Relaxed structures: Ta3B4

Biaxial strain was applied to Ta3B4 in the (001) plane. Positive strain is tensile. The atoms and the rest of the lattice relaxed, so that the only stress is the imposed one.

Ta3B4 (Immm), relaxed in SCAN+rVV10 (VASP):
{"group": "Immm", "cell": {"a": 3.117, "b": 3.279, "c": 13.94}, "sites": [["B", "4i", 0, 0, 0.4358], ["B", "4j", 0, 0.5, 0.1332], ["Ta", "2a", 0, 0, 0], ["Ta", "4j", 0, 0.5, 0.3145]]}

Ta3B4 (Immm), -1.2% biaxial strain in the (001) plane, relaxed in r2SCAN (VASP):
{"group": "Immm", "cell": {"a": 3.099, "b": 3.25, "c": 14.123}, "sites": [["B", "4i", 0, 0, 0.4357], ["B", "4j", 0, 0.5, 0.1327], ["Ta", "2a", 0, 0, 0], ["Ta", "4j", 0, 0.5, 0.3148]]}

Ta3B4 (Immm), -1.2% biaxial strain in the (001) plane, relaxed in PBEsol (GPAW):
{"group": "Immm", "cell": {"a": 3.088, "b": 3.233, "c": 14.079}, "sites": [["B", "4i", 0, 0, 0.4357], ["B", "4j", 0, 0.5, 0.1327], ["Ta", "2a", 0, 0, 0], ["Ta", "4j", 0, 0.5, 0.3146]]}

Ta3B4 (Immm), -1.2% biaxial strain in the (001) plane, relaxed in SCAN+rVV10 (VASP):
{"group": "Immm", "cell": {"a": 3.079, "b": 3.24, "c": 14.044}, "sites": [["B", "4i", 0, 0, 0.4357], ["B", "4j", 0, 0.5, 0.1326], ["Ta", "2a", 0, 0, 0], ["Ta", "4j", 0, 0.5, 0.3144]]}

Ta3B4 (Immm), +1.2% biaxial strain in the (001) plane, relaxed in r2SCAN (VASP):
{"group": "Immm", "cell": {"a": 3.174, "b": 3.328, "c": 13.933}, "sites": [["B", "4i", 0, 0, 0.4359], ["B", "4j", 0, 0.5, 0.1339], ["Ta", "2a", 0, 0, 0], ["Ta", "4j", 0, 0.5, 0.3151]]}

Ta3B4 (Immm), +1.2% biaxial strain in the (001) plane, relaxed in PBEsol (GPAW):
{"group": "Immm", "cell": {"a": 3.163, "b": 3.312, "c": 13.888}, "sites": [["B", "4i", 0, 0, 0.4358], ["B", "4j", 0, 0.5, 0.1338], ["Ta", "2a", 0, 0, 0], ["Ta", "4j", 0, 0.5, 0.3148]]}

Ta3B4 (Immm), +1.2% biaxial strain in the (001) plane, relaxed in SCAN+rVV10 (VASP):
{"group": "Immm", "cell": {"a": 3.154, "b": 3.318, "c": 13.847}, "sites": [["B", "4i", 0, 0, 0.4359], ["B", "4j", 0, 0.5, 0.1338], ["Ta", "2a", 0, 0, 0], ["Ta", "4j", 0, 0.5, 0.3146]]}

Ta3B4 (Immm), +2.4% biaxial strain in the (001) plane, relaxed in r2SCAN (VASP):
{"group": "Immm", "cell": {"a": 3.212, "b": 3.368, "c": 13.85}, "sites": [["B", "4i", 0, 0, 0.4359], ["B", "4j", 0, 0.5, 0.1344], ["Ta", "2a", 0, 0, 0], ["Ta", "4j", 0, 0.5, 0.3152]]}

Ta3B4 (Immm), +2.4% biaxial strain in the (001) plane, relaxed in PBEsol (GPAW):
{"group": "Immm", "cell": {"a": 3.2, "b": 3.351, "c": 13.806}, "sites": [["B", "4i", 0, 0, 0.4358], ["B", "4j", 0, 0.5, 0.1343], ["Ta", "2a", 0, 0, 0], ["Ta", "4j", 0, 0.5, 0.315]]}

Ta3B4 (Immm), +2.4% biaxial strain in the (001) plane, relaxed in SCAN+rVV10 (VASP):
{"group": "Immm", "cell": {"a": 3.191, "b": 3.358, "c": 13.763}, "sites": [["B", "4i", 0, 0, 0.436], ["B", "4j", 0, 0.5, 0.1344], ["Ta", "2a", 0, 0, 0], ["Ta", "4j", 0, 0.5, 0.3148]]}

Ta3B4 (Immm), +2.4% biaxial strain in the (001) plane, other dimensions held, relaxed in r2SCAN (VASP):
{"group": "Immm", "cell": {"a": 3.212, "b": 3.368, "c": 14.023}, "sites": [["B", "4i", 0, 0, 0.4359], ["B", "4j", 0, 0.5, 0.134], ["Ta", "2a", 0, 0, 0], ["Ta", "4j", 0, 0.5, 0.3153]]}

Ta3B4 (Immm), +2.4% biaxial strain in the (001) plane, other dimensions held, relaxed in PBEsol (GPAW):
{"group": "Immm", "cell": {"a": 3.2, "b": 3.351, "c": 13.978}, "sites": [["B", "4i", 0, 0, 0.4358], ["B", "4j", 0, 0.5, 0.134], ["Ta", "2a", 0, 0, 0], ["Ta", "4j", 0, 0.5, 0.315]]}

Ta3B4 (Immm), +2.4% biaxial strain in the (001) plane, other dimensions held, relaxed in SCAN+rVV10 (VASP):
{"group": "Immm", "cell": {"a": 3.191, "b": 3.358, "c": 13.94}, "sites": [["B", "4i", 0, 0, 0.4359], ["B", "4j", 0, 0.5, 0.1339], ["Ta", "2a", 0, 0, 0], ["Ta", "4j", 0, 0.5, 0.3148]]}
